Relaxed structures: Ge2Sn3ZnO6

In Ge2Sn3ZnO6, every Sn atom was replaced by Mg, Cu or Pb. Each began in the structure of Ge2Sn3ZnO6, and the atoms and the lattice relaxed within its symmetry.

Ge2Mg3ZnO6 (P4mm), unstable to distortion according to a learned potential, relaxed in rVV10:
{"group": "P4mm", "cell": {"a": 3.914, "c": 11.572}, "sites": [["Ge", "1a", 0, 0, 0.0517], ["Ge", "1a", 0, 0, 0.4093], ["Mg", "1a", 0, 0, 0.694], ["Mg", "1b", 0.5, 0.5, 0.2949], ["Mg", "1b", 0.5, 0.5, 0.9312], ["O", "2c", 0, 0.5, 0.3318], ["O", "2c", 0, 0.5, 0.6819], ["O", "2c", 0, 0.5, 0.9725], ["Zn", "1b", 0.5, 0.5, 0.6465]]}

Ge2Cu3ZnO6 (P4mm), spin-polarized, unstable to distortion according to a learned potential, relaxed in rVV10:
{"group": "P4mm", "cell": {"a": 3.848, "c": 11.23}, "sites": [["Cu", "1a", 0, 0, 0.7132], ["Cu", "1b", 0.5, 0.5, 0.2891], ["Cu", "1b", 0.5, 0.5, 0.9414], ["Ge", "1a", 0, 0, 0.0635], ["Ge", "1a", 0, 0, 0.4079], ["O", "2c", 0, 0.5, 0.3214], ["O", "2c", 0, 0.5, 0.6803], ["O", "2c", 0, 0.5, 0.9733], ["Zn", "1b", 0.5, 0.5, 0.6351]]}

Ge2Pb3ZnO6 (P4mm), unstable to distortion according to a learned potential, relaxed in rVV10:
{"group": "P4mm", "cell": {"a": 3.919, "c": 13.861}, "sites": [["Ge", "1a", 0, 0, 0.0804], ["Ge", "1a", 0, 0, 0.4202], ["O", "2c", 0, 0.5, 0.0141], ["O", "2c", 0, 0.5, 0.3533], ["O", "2c", 0, 0.5, 0.6336], ["Pb", "1a", 0, 0, 0.7225], ["Pb", "1b", 0.5, 0.5, 0.2596], ["Pb", "1b", 0.5, 0.5, 0.9209], ["Zn", "1b", 0.5, 0.5, 0.5941]]}

Ge2Cu3ZnO6 (P4mm), held on the lattice of Ge2Sn3ZnO6, spin-polarized, relaxed in r2SCAN+rVV10:
{"group": "P4mm", "cell": {"a": 3.738, "c": 13.464}, "sites": [["Cu", "1a", 0, 0, 0.7096], ["Cu", "1b", 0.5, 0.5, 0.3429], ["Cu", "1b", 0.5, 0.5, 0.9003], ["Ge", "1a", 0, 0, 0.0017], ["Ge", "1a", 0, 0, 0.4401], ["O", "2c", 0, 0.5, 0.369], ["O", "2c", 0, 0.5, 0.6844], ["O", "2c", 0, 0.5, 0.9279], ["Zn", "1b", 0.5, 0.5, 0.6427]]}

Ge2Cu3ZnO6 (P4mm), held on the lattice of Ge2Sn3ZnO6, spin-polarized, relaxed in rVV10:
{"group": "P4mm", "cell": {"a": 3.842, "c": 13.729}, "sites": [["Cu", "1a", 0, 0, 0.7067], ["Cu", "1b", 0.5, 0.5, 0.3428], ["Cu", "1b", 0.5, 0.5, 0.9028], ["Ge", "1a", 0, 0, 0.004], ["Ge", "1a", 0, 0, 0.4406], ["O", "2c", 0, 0.5, 0.3692], ["O", "2c", 0, 0.5, 0.6804], ["O", "2c", 0, 0.5, 0.9305], ["Zn", "1b", 0.5, 0.5, 0.643]]}
